Relaxed structures: Ta2Se

Biaxial strain was applied to Ta2Se in the (001) plane. Positive strain is tensile. The atoms and the rest of the lattice relaxed, so that the only stress is the imposed one.

Ta2Se (P4/nmm), relaxed in r2SCAN+D3(BJ) (our DFT code):
{"group": "P4/nmm", "origin": 2, "cell": {"a": 3.364, "c": 9.903}, "sites": [["Se", "2c", 0.25, 0.25, 0.6375], ["Ta", "2c", 0.25, 0.25, 0.2414], ["Ta", "2c", 0.25, 0.25, 0.9233]]}

Ta2Se (P4/nmm), relaxed in rVV10 (our DFT code):
{"group": "P4/nmm", "origin": 2, "cell": {"a": 3.412, "c": 10.185}, "sites": [["Se", "2c", 0.25, 0.25, 0.6398], ["Ta", "2c", 0.25, 0.25, 0.2362], ["Ta", "2c", 0.25, 0.25, 0.9247]]}

Ta2Se (P4/nmm), relaxed in BEEF-vdW (VASP):
{"group": "P4/nmm", "origin": 2, "cell": {"a": 3.396, "c": 10.3}, "sites": [["Se", "2c", 0.25, 0.25, 0.6461], ["Ta", "2c", 0.25, 0.25, 0.2324], ["Ta", "2c", 0.25, 0.25, 0.9257]]}

Ta2Se (P4/nmm), relaxed in HSE06+D3(BJ) (our DFT code):
{"group": "P4/nmm", "origin": 2, "cell": {"a": 3.325, "c": 9.363}, "sites": [["Se", "2c", 0.25, 0.25, 0.619], ["Ta", "2c", 0.25, 0.25, 0.2584], ["Ta", "2c", 0.25, 0.25, 0.9184]]}

Ta2Se (P4/nmm), -1% biaxial strain in the (001) plane, relaxed in r2SCAN+D3(BJ) (our DFT code):
{"group": "P4/nmm", "origin": 2, "cell": {"a": 3.331, "c": 9.993}, "sites": [["Se", "2c", 0.25, 0.25, 0.6373], ["Ta", "2c", 0.25, 0.25, 0.241], ["Ta", "2c", 0.25, 0.25, 0.9231]]}

Ta2Se (P4/nmm), -1% biaxial strain in the (001) plane, relaxed in rVV10 (our DFT code):
{"group": "P4/nmm", "origin": 2, "cell": {"a": 3.377, "c": 10.284}, "sites": [["Se", "2c", 0.25, 0.25, 0.6394], ["Ta", "2c", 0.25, 0.25, 0.236], ["Ta", "2c", 0.25, 0.25, 0.9245]]}

Ta2Se (P4/nmm), -1% biaxial strain in the (001) plane, relaxed in BEEF-vdW (VASP):
{"group": "P4/nmm", "origin": 2, "cell": {"a": 3.362, "c": 10.391}, "sites": [["Se", "2c", 0.25, 0.25, 0.6454], ["Ta", "2c", 0.25, 0.25, 0.2324], ["Ta", "2c", 0.25, 0.25, 0.9254]]}

Ta2Se (P4/nmm), -1% biaxial strain in the (001) plane, relaxed in HSE06+D3(BJ) (our DFT code):
{"group": "P4/nmm", "origin": 2, "cell": {"a": 3.293, "c": 9.43}, "sites": [["Se", "2c", 0.25, 0.25, 0.6188], ["Ta", "2c", 0.25, 0.25, 0.2578], ["Ta", "2c", 0.25, 0.25, 0.9183]]}

Ta2Se (P4/nmm), -2% biaxial strain in the (001) plane, relaxed in r2SCAN+D3(BJ) (our DFT code):
{"group": "P4/nmm", "origin": 2, "cell": {"a": 3.297, "c": 10.09}, "sites": [["Se", "2c", 0.25, 0.25, 0.6369], ["Ta", "2c", 0.25, 0.25, 0.2405], ["Ta", "2c", 0.25, 0.25, 0.923]]}

Ta2Se (P4/nmm), -2% biaxial strain in the (001) plane, relaxed in rVV10 (our DFT code):
{"group": "P4/nmm", "origin": 2, "cell": {"a": 3.343, "c": 10.405}, "sites": [["Se", "2c", 0.25, 0.25, 0.6389], ["Ta", "2c", 0.25, 0.25, 0.2355], ["Ta", "2c", 0.25, 0.25, 0.9243]]}

Ta2Se (P4/nmm), -2% biaxial strain in the (001) plane, relaxed in BEEF-vdW (VASP):
{"group": "P4/nmm", "origin": 2, "cell": {"a": 3.328, "c": 10.518}, "sites": [["Se", "2c", 0.25, 0.25, 0.6451], ["Ta", "2c", 0.25, 0.25, 0.2319], ["Ta", "2c", 0.25, 0.25, 0.9252]]}

Ta2Se (P4/nmm), -2% biaxial strain in the (001) plane, relaxed in HSE06+D3(BJ) (our DFT code):
{"group": "P4/nmm", "origin": 2, "cell": {"a": 3.26, "c": 9.505}, "sites": [["Se", "2c", 0.25, 0.25, 0.6186], ["Ta", "2c", 0.25, 0.25, 0.2572], ["Ta", "2c", 0.25, 0.25, 0.9183]]}

Ta2Se (P4/nmm), -3% biaxial strain in the (001) plane, relaxed in r2SCAN+D3(BJ) (our DFT code):
{"group": "P4/nmm", "origin": 2, "cell": {"a": 3.263, "c": 10.208}, "sites": [["Se", "2c", 0.25, 0.25, 0.6365], ["Ta", "2c", 0.25, 0.25, 0.2399], ["Ta", "2c", 0.25, 0.25, 0.9228]]}

Ta2Se (P4/nmm), -3% biaxial strain in the (001) plane, relaxed in rVV10 (our DFT code):
{"group": "P4/nmm", "origin": 2, "cell": {"a": 3.309, "c": 10.547}, "sites": [["Se", "2c", 0.25, 0.25, 0.6386], ["Ta", "2c", 0.25, 0.25, 0.2344], ["Ta", "2c", 0.25, 0.25, 0.9246]]}

Ta2Se (P4/nmm), -3% biaxial strain in the (001) plane, relaxed in BEEF-vdW (VASP):
{"group": "P4/nmm", "origin": 2, "cell": {"a": 3.294, "c": 10.668}, "sites": [["Se", "2c", 0.25, 0.25, 0.6451], ["Ta", "2c", 0.25, 0.25, 0.2307], ["Ta", "2c", 0.25, 0.25, 0.9256]]}

Ta2Se (P4/nmm), -3% biaxial strain in the (001) plane, relaxed in HSE06+D3(BJ) (our DFT code):
{"group": "P4/nmm", "origin": 2, "cell": {"a": 3.227, "c": 9.588}, "sites": [["Se", "2c", 0.25, 0.25, 0.6185], ["Ta", "2c", 0.25, 0.25, 0.2563], ["Ta", "2c", 0.25, 0.25, 0.9184]]}

Ta2Se (P4/nmm), -3% biaxial strain in the (001) plane, other dimensions held, relaxed in r2SCAN+D3(BJ) (our DFT code):
{"group": "P4/nmm", "origin": 2, "cell": {"a": 3.263, "c": 9.903}, "sites": [["Se", "2c", 0.25, 0.25, 0.6296], ["Ta", "2c", 0.25, 0.25, 0.2461], ["Ta", "2c", 0.25, 0.25, 0.9213]]}

Ta2Se (P4/nmm), -3% biaxial strain in the (001) plane, other dimensions held, relaxed in rVV10 (our DFT code):
{"group": "P4/nmm", "origin": 2, "cell": {"a": 3.309, "c": 10.183}, "sites": [["Se", "2c", 0.25, 0.25, 0.631], ["Ta", "2c", 0.25, 0.25, 0.2412], ["Ta", "2c", 0.25, 0.25, 0.9225]]}

Ta2Se (P4/nmm), -3% biaxial strain in the (001) plane, other dimensions held, relaxed in BEEF-vdW (VASP):
{"group": "P4/nmm", "origin": 2, "cell": {"a": 3.294, "c": 10.299}, "sites": [["Se", "2c", 0.25, 0.25, 0.6362], ["Ta", "2c", 0.25, 0.25, 0.2379], ["Ta", "2c", 0.25, 0.25, 0.9234]]}

Ta2Se (P4/nmm), -3% biaxial strain in the (001) plane, other dimensions held, relaxed in HSE06+D3(BJ) (our DFT code):
{"group": "P4/nmm", "origin": 2, "cell": {"a": 3.227, "c": 9.362}, "sites": [["Se", "2c", 0.25, 0.25, 0.6117], ["Ta", "2c", 0.25, 0.25, 0.2631], ["Ta", "2c", 0.25, 0.25, 0.9164]]}
